Computed properties of MgCdZnHgS4 (I-4)

This crystal was built from MgCdHg2S4 (I-42m) by replacing 50% of the Hg by Zn in an ordered pattern.

Method
The geometry is from PBEsol (VASP, 450 eV cutoff) under symmetry constraints. Values from the hybrid HSE06 (VASP) and the machine-learned potential PET-OMAD-S follow a separate relaxation.

Computing times, on virtual CPUs of a shared AMD EPYC server
Method | k-points | One run
PBEsol (VASP) | 6×6×6 | not given
r2SCAN (GPAW) | 6×6×6 | 17 min on 8 CPUs
TASK (GPAW) | 6×6×6 | 6.2 min on 4 CPUs
r2SCAN0 (VASP) | 3×3×3 | not given
HSE06 (VASP) | 3×3×3 | not given
PET-OMAD-S | n/a | under 1 s on 1 CPU
One run is the wall time to compute the 8-atom cell from scratch, at fixed geometry with those k-points, plus any analysis of its bands, orbitals and charges, which differs between methods. Semilocal runs correct the energies, forces and stresses of r2SCAN0 (VASP) and HSE06 (VASP) for a coarse k-mesh, and a single run's time leaves them out.

Spin-orbit coupling is left out of the properties listed below, though the crystal holds Hg. The formation energy's elemental references include the S8 molecule. The HSE06 k-mesh is coarse, which can put its gap about 0.05 eV off.

Structure
The crystal is tetragonal (I-4). Its primitive cell in extended XYZ format, in Å:
8
Lattice="-2.8437 2.8437 5.6482 2.8437 -2.8437 5.6482 2.8437 2.8437 -5.6482" pbc="T T T"
Mg 0 0 0
S -1.36 1.554 7.093
S 1.554 1.36 4.203
S 4.204 1.29 1.445
S 1.29 1.484 -1.445
Cd 0 0 5.648
Zn 2.844 0 2.824
Hg 0 2.844 2.824

Stability
At 0 K, PBEsol finds no imaginary vibration at the zone centre. Its PBEsol energy of mixing from MgCdHg2S4 and MgCdZn2S4 in the I-42m structure is −4 meV/atom.

Properties
Band gap (eV): PBEsol gives 1.26, HSE06 gives 2.36
Formation energy (eV/atom): PBEsol gives −0.750, HSE06 gives −0.857, PET-OMAD-S gives −0.762
Volume per atom (Å³): PBEsol gives 22.84, HSE06 gives 23.38, PET-OMAD-S gives 22.77
Bulk modulus (GPa): PBEsol gives 64, PET-OMAD-S gives 62
Harmonic-mean electron mass (m_e): PBEsol gives 0.147, HSE06 gives 0.192

In PBEsol the gap is direct; the valence edge is mainly S p; the conduction edge is mainly S s and Hg s. r2SCAN0 typically makes a semiconductor's gap 0.7 eV too wide. The hybrid r2SCAN0 in the program VASP disagrees on the band gap, giving 3.30 eV.